Relaxed structures: HfTi2SiO8

In HfTi2SiO8, one O atom in 16 (next to 1 Si) was replaced by N, F or Se. All runs used one cell of 24 atoms, in which the atoms and the lattice relaxed.

N substituting for O (next to 1 Si) in HfTi2SiO8 (P2), 1 in 16, spin-polarized, relaxed in r2SCAN:
24
Lattice="-4.464 0.0273 4.816 4.6243 -0.0344 4.9636 -4.5813 5.4795 -0.0772" pbc="T T T"
O -3.299 3.413 0.935
O -1.309 2.252 1.591
Hf 0.021 0.925 2.433
Si -2.254 3.609 2.401
O -3.183 2.259 3.23
O -3.371 4.758 3.174
O -5.716 3.414 3.817
O -1.194 3.405 3.878
O -1.002 0.601 4.154
Ti -2.204 1.824 4.829
Ti -4.444 4.426 4.811
Ti 2.342 1.809 4.93
Ti 0.037 4.362 4.925
O -3.421 0.614 5.524
O 1.084 0.613 5.597
O -3.231 3.415 5.799
O -1.228 2.279 6.431
O -5.61 4.782 6.477
O -1.069 4.758 6.557
Hf 0.069 0.938 7.348
Si -2.135 3.583 7.296
O -3.08 2.233 8.101
N -3.309 4.753 8.068
O -0.921 0.611 9.088

N substituting for O (next to 1 Si) in HfTi2SiO8 (P2), 1 in 16, spin-polarized, relaxed in PBEsol:
24
Lattice="-4.4569 0.0218 4.8003 4.6271 -0.0331 4.9568 -4.5751 5.4619 -0.0841" pbc="T T T"
O -3.293 3.402 0.925
O -1.303 2.245 1.58
Hf 0.024 0.92 2.425
Si -2.247 3.598 2.391
O -3.18 2.252 3.224
O -3.366 4.75 3.162
O -5.707 3.398 3.801
O -1.187 3.391 3.865
O -0.993 0.587 4.147
Ti -2.194 1.813 4.817
Ti -4.436 4.407 4.791
Ti 2.343 1.8 4.921
Ti 0.047 4.345 4.904
O -3.411 0.602 5.504
O 1.088 0.606 5.584
O -3.22 3.402 5.781
O -1.215 2.269 6.406
O -5.592 4.77 6.452
O -1.055 4.752 6.536
Hf 0.08 0.932 7.338
Si -2.126 3.575 7.275
N -3.303 4.741 8.047
O -3.072 2.223 8.085
O -0.911 0.595 9.072

F substituting for O (next to 1 Si) in HfTi2SiO8 (P2), 1 in 16, spin-polarized, relaxed in r2SCAN:
24
Lattice="-4.4811 0.0333 4.8264 4.6515 -0.029 4.9831 -4.604 5.4546 -0.0754" pbc="T T T"
O -3.285 3.395 0.956
O -1.299 2.232 1.594
Si -2.261 3.595 2.413
Hf 0.044 0.942 2.456
O -3.219 2.204 3.221
O -3.393 4.742 3.177
O -5.774 3.413 3.81
O -1.253 3.388 3.883
O -0.969 0.609 4.191
Ti -2.238 1.829 4.8
Ti -4.464 4.423 4.818
Ti 2.374 1.832 4.972
Ti -0.043 4.376 5.041
O -3.433 0.61 5.54
O 1.134 0.595 5.646
O -3.221 3.396 5.844
O -1.204 2.267 6.439
O -5.614 4.767 6.515
O -1.121 4.741 6.63
Hf 0.019 0.975 7.308
Si -2.12 3.508 7.29
F -3.232 4.727 8.036
O -3.096 2.278 8.127
O -0.884 0.632 9.087

F substituting for O (next to 1 Si) in HfTi2SiO8 (P2), 1 in 16, spin-polarized, relaxed in PBEsol:
24
Lattice="-4.4601 0.0273 4.8123 4.6439 -0.0195 4.9818 -4.5806 5.4349 -0.08" pbc="T T T"
O -3.288 3.388 0.928
O -1.287 2.231 1.598
Si -2.243 3.589 2.408
Hf 0.064 0.953 2.474
O -3.201 2.217 3.205
O -3.364 4.74 3.158
O -5.747 3.39 3.783
O -1.211 3.389 3.9
O -0.965 0.593 4.185
Ti -2.239 1.83 4.803
Ti -4.453 4.42 4.801
Ti 2.399 1.831 4.964
Ti -0.049 4.371 5.064
O -3.446 0.576 5.509
O 1.155 0.589 5.628
O -3.199 3.371 5.84
O -1.177 2.259 6.426
O -5.578 4.757 6.493
O -1.095 4.73 6.595
Hf 0.054 0.977 7.286
Si -2.112 3.485 7.278
F -3.208 4.728 8.031
O -3.081 2.271 8.125
O -0.848 0.606 9.067

Se substituting for O (next to 1 Si) in HfTi2SiO8 (P2), 1 in 16, relaxed in r2SCAN:
24
Lattice="-4.9114 0.513 4.8088 4.9226 -0.6508 4.8019 -5.6112 6.2512 -0.0583" pbc="T T T"
O -4.091 3.653 1.052
O -1.805 2.682 1.533
Hf -0.353 1.359 2.094
Si -2.888 3.944 2.468
O -3.746 2.56 3.148
O -4.069 4.973 3.297
O -1.888 3.711 3.946
O -6.677 4.383 3.853
O -1.11 1.197 3.98
Ti -2.69 1.863 4.555
Ti 2.32 1.534 4.66
Ti -5.032 4.822 4.737
Ti -0.521 4.18 5.234
O 1 0.307 5.402
O -3.928 0.852 5.725
O -4.026 3.541 5.779
O -1.72 2.586 6.274
O -1.843 5.041 6.436
O -6.967 5.685 6.497
Hf -0.35 1.094 6.855
Si -2.733 3.751 7.144
O -3.639 2.498 7.938
Se -4.256 5.374 8.017
O -1.266 1.116 8.806

Se substituting for O (next to 1 Si) in HfTi2SiO8 (P2), 1 in 16, relaxed in PBEsol:
24
Lattice="-4.8955 0.5212 4.7798 4.9308 -0.6581 4.7972 -5.6171 6.2481 -0.0716" pbc="T T T"
O -4.095 3.645 1.043
O -1.787 2.7 1.507
Hf -0.347 1.362 2.071
Si -2.882 3.944 2.454
O -3.717 2.54 3.123
O -4.075 4.949 3.305
O -6.686 4.399 3.83
O -1.877 3.704 3.933
O -1.1 1.185 3.952
Ti -2.667 1.858 4.535
Ti 2.331 1.526 4.646
Ti -5.053 4.82 4.739
Ti -0.522 4.165 5.221
O 1.017 0.309 5.39
O -3.904 0.846 5.694
O -4.019 3.527 5.749
O -1.705 2.592 6.244
O -1.838 5.046 6.398
O -6.952 5.701 6.447
Hf -0.326 1.114 6.825
Si -2.734 3.758 7.115
O -3.627 2.488 7.908
Se -4.254 5.376 7.972
O -1.233 1.122 8.76
